Relaxed structures: NbWIr6

In NbWIr6, one W atom in 6 was replaced by Ti or Mn. All runs used one cell of 48 atoms, in which the atoms and the lattice relaxed.

NbWIr6 (P-6m2), relaxed in r2SCAN:
{"group": "P-6m2", "cell": {"a": 5.53, "c": 4.418}, "sites": [["Ir", "3j", 0.0002, 0.5001, 0], ["Ir", "3k", 0.1698, 0.3397, 0.5], ["Nb", "1a", 0, 0, 0], ["W", "1f", "2/3", "1/3", 0.5]]}

Ti substituting for W in NbWIr6 (P-6m2), 1 in 6, relaxed in r2SCAN:
{"group": "P-62m", "cell": {"a": 9.574, "c": 8.837}, "sites": [["Ir", "3f", 0, 0.4971, 0], ["Ir", "3g", 0, 0.4972, 0.5], ["Ir", "6i", 0, 0.1678, 0.249], ["Ir", "6j", 0.1637, 0.3338, 0], ["Ir", "6k", 0.1643, 0.3347, 0.5], ["Ir", "12l", 0.1662, 0.5, 0.2498], ["Nb", "6i", 0, 0.668, 0.2508], ["Ti", "1b", 0, 0, 0.5], ["W", "1a", 0, 0, 0], ["W", "2c", "1/3", "2/3", 0], ["W", "2d", "1/3", "2/3", 0.5]]}

Ti substituting for W in NbWIr6 (P-6m2), 1 in 6, relaxed in PBEsol:
{"group": "P-62m", "cell": {"a": 9.533, "c": 8.803}, "sites": [["Ir", "3f", 0, 0.4974, 0], ["Ir", "3g", 0, 0.4973, 0.5], ["Ir", "6i", 0, 0.1677, 0.2508], ["Ir", "6j", 0.1643, 0.3345, 0], ["Ir", "6k", 0.1638, 0.3338, 0.5], ["Ir", "12l", 0.1661, 0.4998, 0.2502], ["Nb", "6i", 0, 0.6679, 0.2493], ["Ti", "1a", 0, 0, 0], ["W", "1b", 0, 0, 0.5], ["W", "2c", "1/3", "2/3", 0], ["W", "2d", "1/3", "2/3", 0.5]]}

Mn substituting for W in NbWIr6 (P-6m2), 1 in 6, spin-polarized, relaxed in r2SCAN:
{"group": "P-62m", "cell": {"a": 9.566, "c": 8.848}, "sites": [["Ir", "3f", 0, 0.4974, 0], ["Ir", "3g", 0, 0.4979, 0.5], ["Ir", "6i", 0, 0.1678, 0.2528], ["Ir", "6j", 0.1647, 0.336, 0], ["Ir", "6k", 0.164, 0.3346, 0.5], ["Ir", "12l", 0.1661, 0.5004, 0.2507], ["Mn", "1a", 0, 0, 0], ["Nb", "6i", 0, 0.6684, 0.2487], ["W", "1b", 0, 0, 0.5], ["W", "2c", "1/3", "2/3", 0], ["W", "2d", "1/3", "2/3", 0.5]]}

Mn substituting for W in NbWIr6 (P-6m2), 1 in 6, spin-polarized, relaxed in PBEsol:
{"group": "P-62m", "cell": {"a": 9.526, "c": 8.797}, "sites": [["Ir", "3f", 0, 0.5023, 0], ["Ir", "3g", 0, 0.5027, 0.5], ["Ir", "6i", 0, 0.834, 0.2498], ["Ir", "6j", 0.1635, 0.8301, 0], ["Ir", "6k", 0.1644, 0.8299, 0.5], ["Ir", "12l", 0.166, 0.6662, 0.2496], ["Mn", "1b", 0, 0, 0.5], ["Nb", "6i", 0, 0.3326, 0.2509], ["W", "1a", 0, 0, 0], ["W", "2c", "1/3", "2/3", 0], ["W", "2d", "1/3", "2/3", 0.5]]}
